Computed properties of Pb2HfSnS6 (Pmm2)

Pb2HfSnS6 was derived from Pb2HfTiO6 (Pmm2; itself made from BaTiO3 by substitution) by replacing O by S, then replacing Ti by Sn.

We optimised the atoms and lattice with plane-wave PBE in VASP, keeping the symmetry. We then ran GLLB-SC (GPAW) on the result. For comparison we relaxed it with the machine-learned potential PET-OMat-S.

Computing times, on virtual CPUs of a shared server
Method | k-points | One run
PBE (VASP) | 7×4×6 | not given
GLLB-SC (GPAW) | 7×4×6 | 5.6 min on 2 CPUs
PET-OMat-S | n/a | under 1 s on 1 CPU
One run is the wall time to compute the 10-atom cell from scratch, at fixed geometry with those k-points, plus any analysis of its bands, orbitals and charges, which differs between methods.

A machine-learned potential finds that this structure, once disturbed, distorts and gains at least 9 meV per atom. Spin-orbit coupling is left out of the properties listed below, though the crystal holds Pb. The formation energy's elemental references include the S8 molecule.

The crystal is orthorhombic, Pmm2 (No. 25), with a = 4.837 Å, b = 9.347 Å, c = 6.077 Å. Its sites are S 1c (1/2, 0, 0.002), 2g (0, 0.248, 0.023), 1a (0, 0, 0.459), 1d (1/2, 1/2, 0.999), 1b (0, 1/2, 0.489); Sn 1a (0, 0, 0.844); Hf 1b (0, 1/2, 0.868); Pb 2h (1/2, 0.246, 0.286). Hf has 5 S at 2.30 to 2.55 Å; Sn has 5 S at 2.34 to 2.60 Å; Pb has 4 S at 2.87 to 2.95 Å.

Method | Band gap (eV) | Formation energy (eV/atom) | Volume per atom (Å³) | Harmonic-mean electron mass (m_e)
PBE | 0.22 | −0.659 | 27.48 | n/a
GLLB-SC | 0.89 | n/a | n/a | 1.073
PET-OMat-S | n/a | −0.673 | 27.36 | n/a

At 0 K, PET-OMat-S finds a vibration that is very soft or unstable.